Cubic Rb2InBiBr6 from first principles

This crystal was built from Cs2InSbI6 (Fm-3m) by replacing Sb by Bi, then replacing Cs by Rb, then replacing I by Br.

The geometry is from HSE06 (VASP, 450 eV cutoff) under symmetry constraints. Single-point runs followed with G0W0@r2SCAN (VASP).

Computing times, on virtual CPUs of a shared AMD EPYC server
Method | k-points | One run
HSE06 (VASP) | 2×2×2 | 5.8 min on 2 CPUs
r2SCAN (VASP) | 4×4×4 | 3.9 min on 2 CPUs
LAK (VASP) | 4×4×4 | 8.4 min on 1 CPU
MGGAC (VASP) | 4×4×4 | 6.5 min on 1 CPU
M06-2X (VASP) | 2×2×2 | 5.8 min on 2 CPUs
G0W0@r2SCAN (VASP) | 2×2×2 | 8.9 min on 16 CPUs
evGW0@r2SCAN (VASP) | 2×2×2 | 11 min on 16 CPUs
One run is the wall time to compute the 10-atom cell from scratch, at fixed geometry with those k-points, plus any analysis of its bands, orbitals and charges, which differs between methods. Semilocal runs correct the energies, forces and stresses of HSE06 (VASP) for a coarse k-mesh, and a single run's time leaves them out.

A machine-learned potential finds that this structure, once disturbed, distorts and gains at least 34 meV per atom. The G0W0@r2SCAN gap is rough, as its basis and k-mesh aren't fully converged. Spin-orbit coupling is left out of the properties listed below, though the crystal holds Bi. The formation energy's elemental references include the Br2 molecule. Optical values are for the mean permittivity over polarisations, from direct transitions, broadened by 0.1 eV or more, and lack excitons, local fields and phonons. They have a k-mesh of their own, which can leave them a few per cent off. For G0W0@r2SCAN they come from the transitions of r2SCAN, all moved by the difference between the direct gaps, which can jump by a few tenths of an eV where that gap changes its k-point or its bands. For HSE06 they come from its own bands, often on a coarser mesh. The onset of absorption is not the band gap. In tests on known crystals, it was typically 23% too low in PBEsol and 8% too low in r2SCAN, but 9% too high with the hybrid HSE06. The HSE06 k-mesh is coarse, which can put its gap about 0.05 eV off.

data_Rb2InBiBr6
_symmetry_space_group_name_H-M 'Fm-3m'
_symmetry_Int_Tables_number 225
_cell_length_a 11.852
_cell_length_b 11.852
_cell_length_c 11.852
_cell_angle_alpha 90
_cell_angle_beta 90
_cell_angle_gamma 90
loop_
_atom_site_label
_atom_site_fract_x
_atom_site_fract_y
_atom_site_fract_z
In1 0 0 0.5
Bi1 0 0 0
Br1 0 0 0.2409
Rb1 0.25 0.25 0.25

Band gap (eV): HSE06 gives 1.26, G0W0@r2SCAN gives 1.63
Formation energy (eV/atom): HSE06 gives −1.272
Volume per atom (Å³): HSE06 gives 41.63
Onset of strong absorption (10 per μm), in eV: HSE06 gives 2.16, G0W0@r2SCAN gives 2.38

In HSE06 the gap is direct; the valence edge is mainly Br p and In s; the conduction edge is mainly Bi p and In p. The self-consistent evGW0@r2SCAN in the program VASP gives a band gap of 1.68 eV. M06-2X typically makes a semiconductor's gap 2.3 eV too wide. The hybrid M06-2X in the program VASP disagrees on the band gap, giving 3.16 eV. Local-orbital LDA in the program SIESTA disagrees on the band gap, giving 0.00 eV.

At 0 K, PBEsol in the program GPAW finds it unstable, with imaginary vibration at the zone centre (down to 33i cm⁻¹).